Relaxed structures: TiPdNiGa

In TiPdNiGa, every Pd atom was replaced by Cu, Ag, Pt or Au. Each began in the structure of TiPdNiGa, and the atoms and the lattice relaxed within its symmetry.

TiPdNiGa (F-43m), relaxed in PBEsol (VASP):
{"group": "F-43m", "cell": {"a": 6.01}, "sites": [["Ga", "4b", 0, 0, 0.5], ["Ni", "4c", 0.25, 0.25, 0.25], ["Pd", "4d", 0.25, 0.25, 0.75], ["Ti", "4a", 0, 0, 0]]}

TiPdNiGa (F-43m), relaxed in vdW-DF3-opt1 (Quantum ESPRESSO):
{"group": "F-43m", "cell": {"a": 6.021}, "sites": [["Ga", "4b", 0, 0, 0.5], ["Ni", "4c", 0.25, 0.25, 0.25], ["Pd", "4d", 0.25, 0.25, 0.75], ["Ti", "4a", 0, 0, 0]]}

TiPdNiGa (F-43m), relaxed in AM05 (Quantum ESPRESSO):
{"group": "F-43m", "cell": {"a": 6.002}, "sites": [["Ga", "4b", 0, 0, 0.5], ["Ni", "4c", 0.25, 0.25, 0.25], ["Pd", "4d", 0.25, 0.25, 0.75], ["Ti", "4a", 0, 0, 0]]}

TiPdNiGa (F-43m), relaxed in LAK (VASP):
{"group": "F-43m", "cell": {"a": 6.135}, "sites": [["Ga", "4b", 0, 0, 0.5], ["Ni", "4c", 0.25, 0.25, 0.25], ["Pd", "4d", 0.25, 0.25, 0.75], ["Ti", "4a", 0, 0, 0]]}

TiCuNiGa (F-43m), relaxed in PBEsol (VASP):
{"group": "F-43m", "cell": {"a": 5.87}, "sites": [["Cu", "4d", 0.25, 0.25, 0.75], ["Ga", "4b", 0, 0, 0.5], ["Ni", "4c", 0.25, 0.25, 0.25], ["Ti", "4a", 0, 0, 0]]}

TiCuNiGa (F-43m), relaxed in AM05 (Quantum ESPRESSO):
{"group": "F-43m", "cell": {"a": 5.856}, "sites": [["Cu", "4d", 0.25, 0.25, 0.75], ["Ga", "4b", 0, 0, 0.5], ["Ni", "4c", 0.25, 0.25, 0.25], ["Ti", "4a", 0, 0, 0]]}

TiCuNiGa (F-43m), relaxed in LAK (VASP):
{"group": "F-43m", "cell": {"a": 5.978}, "sites": [["Cu", "4d", 0.25, 0.25, 0.75], ["Ga", "4b", 0, 0, 0.5], ["Ni", "4c", 0.25, 0.25, 0.25], ["Ti", "4a", 0, 0, 0]]}

TiAgNiGa (F-43m), relaxed in PBEsol (VASP):
{"group": "F-43m", "cell": {"a": 6.095}, "sites": [["Ag", "4d", 0.25, 0.25, 0.75], ["Ga", "4b", 0, 0, 0.5], ["Ni", "4c", 0.25, 0.25, 0.25], ["Ti", "4a", 0, 0, 0]]}

TiAgNiGa (F-43m), relaxed in AM05 (Quantum ESPRESSO):
{"group": "F-43m", "cell": {"a": 6.087}, "sites": [["Ag", "4d", 0.25, 0.25, 0.75], ["Ga", "4b", 0, 0, 0.5], ["Ni", "4c", 0.25, 0.25, 0.25], ["Ti", "4a", 0, 0, 0]]}

TiAgNiGa (F-43m), relaxed in LAK (VASP):
{"group": "F-43m", "cell": {"a": 6.234}, "sites": [["Ag", "4d", 0.25, 0.25, 0.75], ["Ga", "4b", 0, 0, 0.5], ["Ni", "4c", 0.25, 0.25, 0.25], ["Ti", "4a", 0, 0, 0]]}

TiPtNiGa (F-43m), unstable to distortion according to a learned potential, relaxed in PBEsol (VASP):
{"group": "F-43m", "cell": {"a": 6.036}, "sites": [["Ga", "4b", 0, 0, 0.5], ["Ni", "4c", 0.25, 0.25, 0.25], ["Pt", "4d", 0.25, 0.25, 0.75], ["Ti", "4a", 0, 0, 0]]}

TiPtNiGa (F-43m), unstable to distortion according to a learned potential, relaxed in AM05 (Quantum ESPRESSO):
{"group": "F-43m", "cell": {"a": 6.026}, "sites": [["Ga", "4b", 0, 0, 0.5], ["Ni", "4c", 0.25, 0.25, 0.25], ["Pt", "4d", 0.25, 0.25, 0.75], ["Ti", "4a", 0, 0, 0]]}

TiPtNiGa (F-43m), unstable to distortion according to a learned potential, relaxed in LAK (VASP):
{"group": "F-43m", "cell": {"a": 6.133}, "sites": [["Ga", "4b", 0, 0, 0.5], ["Ni", "4c", 0.25, 0.25, 0.25], ["Pt", "4d", 0.25, 0.25, 0.75], ["Ti", "4a", 0, 0, 0]]}

TiAuNiGa (F-43m), unstable to distortion according to a learned potential, relaxed in PBEsol (VASP):
{"group": "F-43m", "cell": {"a": 6.125}, "sites": [["Au", "4d", 0.25, 0.25, 0.75], ["Ga", "4b", 0, 0, 0.5], ["Ni", "4c", 0.25, 0.25, 0.25], ["Ti", "4a", 0, 0, 0]]}

TiAuNiGa (F-43m), unstable to distortion according to a learned potential, relaxed in vdW-DF3-opt1 (Quantum ESPRESSO):
{"group": "F-43m", "cell": {"a": 6.139}, "sites": [["Au", "4d", 0.25, 0.25, 0.75], ["Ga", "4b", 0, 0, 0.5], ["Ni", "4c", 0.25, 0.25, 0.25], ["Ti", "4a", 0, 0, 0]]}

TiAuNiGa (F-43m), unstable to distortion according to a learned potential, relaxed in AM05 (Quantum ESPRESSO):
{"group": "F-43m", "cell": {"a": 6.115}, "sites": [["Au", "4d", 0.25, 0.25, 0.75], ["Ga", "4b", 0, 0, 0.5], ["Ni", "4c", 0.25, 0.25, 0.25], ["Ti", "4a", 0, 0, 0]]}

TiAuNiGa (F-43m), unstable to distortion according to a learned potential, relaxed in LAK (VASP):
{"group": "F-43m", "cell": {"a": 6.237}, "sites": [["Au", "4d", 0.25, 0.25, 0.75], ["Ga", "4b", 0, 0, 0.5], ["Ni", "4c", 0.25, 0.25, 0.25], ["Ti", "4a", 0, 0, 0]]}

TiAuNiGa (F-43m), held on the lattice of TiPdNiGa, spin-polarized, relaxed in r2SCAN (VASP):
{"group": "F-43m", "cell": {"a": 6.044}, "sites": [["Au", "4d", 0.25, 0.25, 0.75], ["Ga", "4b", 0, 0, 0.5], ["Ni", "4c", 0.25, 0.25, 0.25], ["Ti", "4a", 0, 0, 0]]}

TiAuNiGa (F-43m), held on the lattice of TiPdNiGa, spin-polarized, relaxed in PBEsol (VASP):
{"group": "F-43m", "cell": {"a": 6.01}, "sites": [["Au", "4d", 0.25, 0.25, 0.75], ["Ga", "4b", 0, 0, 0.5], ["Ni", "4c", 0.25, 0.25, 0.25], ["Ti", "4a", 0, 0, 0]]}

TiAuNiGa (F-43m), held on the lattice of TiPdNiGa, spin-polarized, relaxed in AM05 (Quantum ESPRESSO):
{"group": "F-43m", "cell": {"a": 6.002}, "sites": [["Au", "4d", 0.25, 0.25, 0.75], ["Ga", "4b", 0, 0, 0.5], ["Ni", "4c", 0.25, 0.25, 0.25], ["Ti", "4a", 0, 0, 0]]}

TiAuNiGa (F-43m), held on the lattice of TiPdNiGa, spin-polarized, relaxed in LAK (VASP):
{"group": "F-43m", "cell": {"a": 6.135}, "sites": [["Au", "4d", 0.25, 0.25, 0.75], ["Ga", "4b", 0, 0, 0.5], ["Ni", "4c", 0.25, 0.25, 0.25], ["Ti", "4a", 0, 0, 0]]}
